Relaxed structures: In2GaAl3N6

One point defect at a time was put into In2GaAl3N6: N vacancy (site 1 of 4); In vacancy (site 1 of 2). The perfect cell has 48 atoms. Its lattice was held, and the atoms relaxed.

In2GaAl3N6 (R3), relaxed in r2SCAN+rVV10:
{"group": "R3", "cell": {"a": 5.632, "c": 15.91}, "sites": [["Al", "9b", 0.0026, 0.662, 0.3344], ["Ga", "3a", 0, 0, 0.8335], ["In", "3a", 0, 0, 0.171], ["In", "3a", 0, 0, 0.4972], ["N", "3a", 0, 0, 0.3063], ["N", "3a", 0, 0, 0.6322], ["N", "3a", 0, 0, 0.961], ["N", "9b", 0.0064, 0.6932, 0.7852]]}

A neutral N vacancy (site 1 of 4) in In2GaAl3N6 (R3), 48-atom cell, relaxed in r2SCAN:
{"group": "R3", "cell": {"a": 11.285, "c": 15.942}, "sites": [["Al", "9b", 0.0011, 0.193, 0.6675], ["Al", "9b", 0.0012, 0.6696, 0.6654], ["Al", "9b", 0.1608, 0.0007, 0.996], ["Al", "9b", 0.1619, 0.001, 0.3329], ["Ga", "3a", 0, 0, 0.1665], ["Ga", "9b", 0.167, 0.8327, 0.5022], ["In", "3a", 0, 0, 0.5071], ["In", "3a", 0, 0, 0.8046], ["In", "9b", 0.001, 0.5005, 0.5036], ["In", "9b", 0.0012, 0.4998, 0.8287], ["N", "3a", 0, 0, 0.0395], ["N", "3a", 0, 0, 0.3711], ["N", "9b", 0.0009, 0.5006, 0.6931], ["N", "9b", 0.0024, 0.1558, 0.2157], ["N", "9b", 0.0046, 0.658, 0.2149], ["N", "9b", 0.0064, 0.5029, 0.0407], ["N", "9b", 0.0092, 0.1801, 0.5524], ["N", "9b", 0.17, 0.0131, 0.8782], ["N", "9b", 0.1706, 0.8291, 0.701]]}

A neutral N vacancy (site 1 of 4) in In2GaAl3N6 (R3), 48-atom cell, relaxed in PBEsol:
{"group": "R3", "cell": {"a": 11.285, "c": 15.931}, "sites": [["Al", "9b", 0.0009, 0.1918, 0.6678], ["Al", "9b", 0.0009, 0.6694, 0.6657], ["Al", "9b", 0.1609, 0.0006, 0.9962], ["Al", "9b", 0.1621, 0.0008, 0.3331], ["Ga", "3a", 0, 0, 0.1662], ["Ga", "9b", 0.1669, 0.8327, 0.5019], ["In", "3a", 0, 0, 0.5068], ["In", "3a", 0, 0, 0.8051], ["In", "9b", 0.0008, 0.5003, 0.5034], ["In", "9b", 0.0011, 0.4997, 0.8288], ["N", "3a", 0, 0, 0.0397], ["N", "3a", 0, 0, 0.3712], ["N", "9b", 0.0009, 0.5004, 0.6933], ["N", "9b", 0.0025, 0.1559, 0.2155], ["N", "9b", 0.0044, 0.6581, 0.2147], ["N", "9b", 0.0062, 0.5031, 0.041], ["N", "9b", 0.0092, 0.1799, 0.5521], ["N", "9b", 0.1699, 0.0129, 0.8778], ["N", "9b", 0.1703, 0.8291, 0.701]]}

A neutral N vacancy (site 1 of 4) in In2GaAl3N6 (R3), 48-atom cell, relaxed in r2SCAN+rVV10:
{"group": "R3", "cell": {"a": 11.265, "c": 15.91}, "sites": [["Al", "9b", 0.0011, 0.1925, 0.6677], ["Al", "9b", 0.0011, 0.6696, 0.6655], ["Al", "9b", 0.1608, 0.0008, 0.996], ["Al", "9b", 0.1619, 0.0008, 0.3329], ["Ga", "3a", 0, 0, 0.1664], ["Ga", "9b", 0.167, 0.8327, 0.5021], ["In", "3a", 0, 0, 0.507], ["In", "3a", 0, 0, 0.8043], ["In", "9b", 0.001, 0.5005, 0.5037], ["In", "9b", 0.0011, 0.4996, 0.8286], ["N", "3a", 0, 0, 0.0396], ["N", "3a", 0, 0, 0.3712], ["N", "9b", 0.0009, 0.5005, 0.6929], ["N", "9b", 0.0025, 0.1558, 0.2157], ["N", "9b", 0.0048, 0.6581, 0.2149], ["N", "9b", 0.0064, 0.503, 0.0408], ["N", "9b", 0.0092, 0.1802, 0.5525], ["N", "9b", 0.1698, 0.0132, 0.8781], ["N", "9b", 0.1705, 0.829, 0.701]]}

A neutral In vacancy (site 1 of 2) in In2GaAl3N6 (R3), 48-atom cell, spin-polarized, relaxed in r2SCAN:
{"group": "R3", "cell": {"a": 11.285, "c": 15.942}, "sites": [["Al", "9b", 0.0014, 0.6703, 0.6653], ["Al", "9b", 0.0021, 0.1725, 0.666], ["Al", "9b", 0.1645, 0.0045, 0.0005], ["Al", "9b", 0.165, 0.0001, 0.3323], ["Ga", "3a", 0, 0, 0.1687], ["Ga", "9b", 0.1652, 0.8284, 0.4982], ["In", "3a", 0, 0, 0.504], ["In", "9b", 0.0032, 0.4995, 0.8295], ["In", "9b", 0.0104, 0.5067, 0.5025], ["N", "3a", 0, 0, 0.0421], ["N", "3a", 0, 0, 0.3681], ["N", "3a", 0, 0, 0.6838], ["N", "9b", 0.0005, 0.5, 0.0383], ["N", "9b", 0.0022, 0.5013, 0.6941], ["N", "9b", 0.0055, 0.6593, 0.2146], ["N", "9b", 0.0122, 0.1838, 0.5475], ["N", "9b", 0.1588, 0.0037, 0.2148], ["N", "9b", 0.1665, 0.8327, 0.7012], ["N", "9b", 0.1743, 0.4906, 0.5499]]}

A neutral In vacancy (site 1 of 2) in In2GaAl3N6 (R3), 48-atom cell, spin-polarized, relaxed in PBEsol:
{"group": "R3", "cell": {"a": 11.285, "c": 15.931}, "sites": [["Al", "9b", 0.0001, 0.1651, 0.3328], ["Al", "9b", 0.0012, 0.6702, 0.6656], ["Al", "9b", 0.0019, 0.1717, 0.6663], ["Al", "9b", 0.1648, 0.0045, 0.0003], ["Ga", "3a", 0, 0, 0.168], ["Ga", "9b", 0.1657, 0.8282, 0.498], ["In", "3a", 0, 0, 0.5045], ["In", "9b", 0.0034, 0.4998, 0.8294], ["In", "9b", 0.0106, 0.5063, 0.5026], ["N", "3a", 0, 0, 0.0421], ["N", "3a", 0, 0, 0.3686], ["N", "3a", 0, 0, 0.6828], ["N", "9b", 0.0005, 0.5001, 0.0385], ["N", "9b", 0.0021, 0.5013, 0.6944], ["N", "9b", 0.0053, 0.6592, 0.2144], ["N", "9b", 0.0121, 0.184, 0.5472], ["N", "9b", 0.1586, 0.0037, 0.2147], ["N", "9b", 0.1664, 0.8327, 0.7014], ["N", "9b", 0.1743, 0.4908, 0.5495]]}

A neutral In vacancy (site 1 of 2) in In2GaAl3N6 (R3), 48-atom cell, spin-polarized, relaxed in r2SCAN+rVV10:
{"group": "R3", "cell": {"a": 11.265, "c": 15.91}, "sites": [["Al", "9b", 0.0013, 0.6703, 0.6653], ["Al", "9b", 0.002, 0.1726, 0.6661], ["Al", "9b", 0.1643, 0.0046, 0.0005], ["Al", "9b", 0.165, 0.0001, 0.3324], ["Ga", "3a", 0, 0, 0.1687], ["Ga", "9b", 0.1652, 0.8282, 0.4981], ["In", "3a", 0, 0, 0.5041], ["In", "9b", 0.0034, 0.4994, 0.8293], ["In", "9b", 0.0109, 0.5069, 0.5026], ["N", "3a", 0, 0, 0.0423], ["N", "3a", 0, 0, 0.3682], ["N", "3a", 0, 0, 0.6841], ["N", "9b", 0.0006, 0.5, 0.0384], ["N", "9b", 0.0024, 0.5014, 0.694], ["N", "9b", 0.0057, 0.6595, 0.2146], ["N", "9b", 0.0123, 0.184, 0.5476], ["N", "9b", 0.159, 0.004, 0.2148], ["N", "9b", 0.1666, 0.8326, 0.7012], ["N", "9b", 0.1749, 0.0173, 0.883]]}
